Crystal record: Cd8TeSe7 (P3m1)

This crystal was modelled from CdS (P63mc) by replacing S by Te, then replacing 87.5% of the Te by Se in an ordered pattern.

Method
Structure relaxed by PBE in the program Quantum ESPRESSO. Also run on that structure: the hybrid HSE03 (VASP). Relaxed separately: the machine-learned potential PET-MAD-S 1.6+D3(BJ).

Computing times, on virtual CPUs of a shared server
Method | k-points | One run
PBE (Quantum ESPRESSO) | 4×3×3 | 3.2 min on 16 CPUs
r2SCAN (VASP) | 4×3×3 | not given
HSE03 (VASP) | 2×2×2 | not given
PET-MAD-S 1.6+D3(BJ) | n/a | under 1 s on 1 CPU
One run is the wall time to compute the 16-atom cell from scratch, at fixed geometry with those k-points, plus any analysis of its bands, orbitals and charges, which differs between methods.

Spin-orbit coupling is left out of the properties listed below, though the crystal holds Te.

Structure
The crystal is trigonal (P3m1). Its primitive cell in POSCAR format:
Cd8TeSe7
1.0
7.2157 0 0
0 7.6552 4.4197
0 0 8.8395
Se Te Cd
7 1 8
Direct
0.8763 0.1641 0.1718
0.8763 0.1641 0.6641
0.8793 0.6667 0.1667
0.8763 0.6718 0.6641
0.3768 0.8322 0.3322
0.3768 0.8322 0.8357
0.3768 0.3357 0.3322
0.3715 0.3333 0.8333
0.5044 0.1601 0.1797
0.5044 0.1601 0.6601
0.5055 0.6667 0.1667
0.5044 0.6797 0.6601
0.0033 0.833 0.333
0.0033 0.833 0.834
0.0033 0.334 0.333
0.9772 0.3333 0.8333

Properties
Method | Band gap (eV) | Formation energy (eV/atom) | Volume per atom (Å³) | Bulk modulus (GPa)
PBE | 0.46 | −0.605 | 30.52 | n/a
HSE03 | 1.19 | n/a | n/a | n/a
PET-MAD-S 1.6+D3(BJ) | n/a | −0.709 | 29.09 | 48

In PBE the gap is direct in this ordered cell; the valence edge is mainly Se p and Te p; the conduction edge is mainly Cd s and Se s.

Stability
At 0 K, local-orbital PBEsol in the program SIESTA finds no imaginary vibration at the zone centre. Its PBE energy of mixing from CdTe and CdSe in the P63mc structure is +6 meV/atom.